Computed properties of Lu2PBi (P4/nmm)

Lu2PBi was built from La2NBi (P4/nmm) by replacing La by Lu, then replacing N by P.

Structure relaxed by r2SCAN in our DFT code. Relaxed separately: PBEsol (our DFT code), the machine-learned potential MACE-MPA-0 and SOGGA11 (VASP).

Computing times, on virtual CPUs of a shared AMD EPYC server
Method | k-points | One run
r2SCAN (our DFT code) | 8×8×4 | 79 s on 1 CPU
PBEsol (our DFT code) | 8×8×4 | 53 s on 1 CPU
SOGGA11 (VASP) | 8×8×4 | not given
r2SCAN+SOC (our DFT code) | 8×8×4 | 2.7 min on 2 CPUs
HSE06 (our DFT code) | 8×8×4 | 56 s on 12 CPUs
MACE-MPA-0 | n/a | under 1 s on 1 CPU
One run is the wall time to compute the 8-atom cell from scratch, at fixed geometry with those k-points, plus any analysis of its bands, orbitals and charges, which differs between methods.

A machine-learned potential finds that this structure, once disturbed, distorts and gains at least 111 meV per atom. The formation energy's elemental references include orthorhombic P. SOGGA11 is a GGA of the Minnesota family, which keeps the gradient expansion to second order and was otherwise fitted to molecules. The density of states is a broadened average over interpolated bands, and can be 20% or more from the value at the Fermi level itself.

The crystal is tetragonal (P4/nmm). Its primitive cell in JSON:
{"lattice_angstrom": [[4.8292, 0.0, 0.0], [0.0, 4.8292, 0.0], [0.0, 0.0, 9.7886]], "species": ["P", "P", "Lu", "Lu", "Lu", "Lu", "Bi", "Bi"], "fractional": [[0.5, 0.0, 0.1034], [0.0, 0.5, 0.8966], [0.0, 0.0, 0.0], [0.5, 0.5, 0.0], [0.5, 0.0, 0.3707], [0.0, 0.5, 0.6293], [0.5, 0.0, 0.6818], [0.0, 0.5, 0.3182]]}

Property | r2SCAN | PBEsol | MACE-MPA-0 | SOGGA11
Formation energy (eV/atom) | −0.976 | −0.806 | −0.837 | −1.070
Volume per atom (Å³) | 28.54 | 27.29 | 27.70 | 29.57
Density of states at E_F (states/eV per atom) | 0.15 | 0.20 | n/a | 0.14
Highest phonon at Γ (cm⁻¹) | n/a | 331 | 339 | n/a

It has no band gap in r2SCAN, and the states at the Fermi level are mainly Lu d and Bi p. It has none in HSE06 either.

At 0 K, r2SCAN finds it unstable against strain.